Relaxed structures: Tl5Br3I2

In Tl5Br3I2, a fraction x of the Tl atoms was replaced by In. Every composition used one cell of 10 atoms with 5 of these sites, and the atoms and the lattice relaxed.

Tl5Br3I2 (C2/m), relaxed in LDA (CP2K):
{"group": "C2/m", "cell": {"a": 16.604, "b": 4.55, "c": 11.838, "beta": 126.48}, "sites": [["Br", "2d", 0, 0.5, 0.5], ["Br", "4i", 0.117, 0, 0.8651], ["I", "4i", 0.1538, 0.5, 0.2619], ["Tl", "2a", 0, 0, 0], ["Tl", "4i", 0.0973, 0, 0.4209], ["Tl", "4i", 0.2129, 0.5, 0.8023]]}

Tl4InBr3I2 (C2/m), relaxed in PBEsol (our DFT code):
{"group": "C2/m", "cell": {"a": 16.702, "b": 4.608, "c": 12.025, "beta": 126.36}, "sites": [["Br", "2d", 0, 0.5, 0.5], ["Br", "4i", 0.1158, 0, 0.8671], ["I", "4i", 0.1533, 0.5, 0.2587], ["In", "2a", 0, 0, 0], ["Tl", "4i", 0.0967, 0, 0.4177], ["Tl", "4i", 0.2119, 0.5, 0.8033]]}

Tl4InBr3I2 (C2/m), relaxed in LDA (CP2K):
{"group": "C2/m", "cell": {"a": 16.46, "b": 4.545, "c": 11.835, "beta": 126.35}, "sites": [["Br", "2d", 0, 0.5, 0.5], ["Br", "4i", 0.1154, 0, 0.8654], ["I", "4i", 0.1518, 0.5, 0.2588], ["In", "2a", 0, 0, 0], ["Tl", "4i", 0.0991, 0, 0.4223], ["Tl", "4i", 0.2131, 0.5, 0.8032]]}

Tl2In3Br3I2 (C2/m), relaxed in PBEsol (our DFT code):
{"group": "C2/m", "cell": {"a": 16.582, "b": 4.62, "c": 11.855, "beta": 126.08}, "sites": [["Br", "2d", 0, 0.5, 0.5], ["Br", "4i", 0.1153, 0, 0.8616], ["I", "4i", 0.148, 0.5, 0.2579], ["In", "2a", 0, 0, 0], ["In", "4i", 0.093, 0, 0.4159], ["Tl", "4i", 0.2158, 0.5, 0.8015]]}

Tl2In3Br3I2 (C2/m), relaxed in LDA (CP2K):
{"group": "C2/m", "cell": {"a": 16.324, "b": 4.567, "c": 11.657, "beta": 126.08}, "sites": [["Br", "2d", 0, 0.5, 0.5], ["Br", "4i", 0.115, 0, 0.8593], ["I", "4i", 0.1464, 0.5, 0.259], ["In", "2a", 0, 0, 0], ["In", "4i", 0.0952, 0, 0.4209], ["Tl", "4i", 0.2174, 0.5, 0.8016]]}

TlIn4Br3I2 (C2/m), relaxed in PBEsol (our DFT code):
{"group": "C2/m", "cell": {"a": 16.591, "b": 4.632, "c": 11.759, "beta": 126.37}, "sites": [["Br", "2d", 0, 0.5, 0.5], ["Br", "4i", 0.1202, 0, 0.861], ["I", "4i", 0.1482, 0.5, 0.2624], ["In", "4i", 0.0952, 0, 0.42], ["In", "4i", 0.2133, 0.5, 0.799], ["Tl", "2a", 0, 0, 0]]}

TlIn4Br3I2 (C2/m), relaxed in LDA (CP2K):
{"group": "C2/m", "cell": {"a": 16.28, "b": 4.597, "c": 11.562, "beta": 126.35}, "sites": [["Br", "2d", 0, 0.5, 0.5], ["Br", "4i", 0.1211, 0, 0.8588], ["I", "4i", 0.146, 0.5, 0.2632], ["In", "4i", 0.0967, 0, 0.4244], ["In", "4i", 0.2152, 0.5, 0.7994], ["Tl", "2a", 0, 0, 0]]}

In5Br3I2 (C2/m), relaxed in PBEsol (our DFT code):
{"group": "C2/m", "cell": {"a": 16.127, "b": 4.693, "c": 11.799, "beta": 126.38}, "sites": [["Br", "2d", 0, 0.5, 0.5], ["Br", "4i", 0.1212, 0, 0.8582], ["I", "4i", 0.1407, 0.5, 0.2567], ["In", "2a", 0, 0, 0], ["In", "4i", 0.0972, 0, 0.4222], ["In", "4i", 0.2176, 0.5, 0.8015]]}

In5Br3I2 (C2/m), relaxed in LDA (CP2K):
{"group": "C2/m", "cell": {"a": 15.681, "b": 4.674, "c": 11.667, "beta": 126.56}, "sites": [["Br", "2d", 0, 0.5, 0.5], ["Br", "4i", 0.1234, 0, 0.8554], ["I", "4i", 0.1363, 0.5, 0.2565], ["In", "2a", 0, 0, 0], ["In", "4i", 0.0993, 0, 0.4269], ["In", "4i", 0.2212, 0.5, 0.8034]]}
